Crystal record: NiV2Te4 (C2/m)

NiV2Te4 was modelled from MgV2Se4 (C2/m) by replacing Se by Te, then replacing Mg by Ni.

How was it computed?
We optimised the atoms and lattice with plane-wave r2SCAN, keeping the symmetry. For comparison we relaxed it with the hybrid HSE06, PBEsol and the machine-learned potential MACE-MPA-0.

Computing times, on virtual CPUs of a shared AMD EPYC server
Method | k-points | One run
r2SCAN | 9×6×9 | 2.6 min on 1 CPU
PBEsol | 9×6×9 | 96 s on 1 CPU
r2SCAN+rVV10 | 9×6×9 | 88 s on 1 CPU
HSE06 | 9×6×9 | 70 s on 12 CPUs
HSE12 | 9×6×9 | 88 s on 12 CPUs
MACE-MPA-0 | n/a | under 1 s on 1 CPU
One run is the wall time to compute the 7-atom cell from scratch, at fixed geometry with those k-points, plus any analysis of its bands, orbitals and charges, which differs between methods.

The properties listed below are for a state with no moment on Ni. HSE06 tends to make a metal's bands too wide and its moments too large, so a GGA is often nearer to measurement. The density of states is a broadened average over interpolated bands, and can be 20% or more from the value at the Fermi level itself.

What does the calculation predict?
Property | r2SCAN | HSE06 | PBEsol | MACE-MPA-0
Formation energy (eV/atom) | −0.284 | −0.343 | −0.291 | −0.291
Volume per atom (Å³) | 21.27 | 20.72 | 20.20 | 22.27
Bulk modulus (GPa) | n/a | n/a | n/a | 56
Density of states at E_F (states/eV per atom) | 0.75 | 0.40 | 0.80 | n/a
Highest phonon at Γ (cm⁻¹) | 281 | n/a | 287 | 218

It has no band gap in r2SCAN, and the states at the Fermi level are mainly V d. It has none in HSE06 or HSE12 either. PBEsol+DMFT in the program w2dynamics has no result, as it moved more charge than its fixed density allows.

What is known of its stability?
At 0 K, r2SCAN finds no imaginary vibration at the zone centre, though MACE-MPA-0 finds a vibration that is very soft or unstable.

Where are the atoms?
The crystal is monoclinic (C2/m). Its primitive cell in extended XYZ format, in Å:
7
Lattice="0 3.6455 0 -2.6928 0 6.0302 6.9367 -1.8228 -0.3704" pbc="T T T"
Ni 0 0 0
V 2.692 0 1.728
V 1.552 1.823 3.932
Te 0.236 0 2.572
Te 4.008 1.823 3.087
Te 4.941 0 -0.139
Te -0.697 1.823 5.799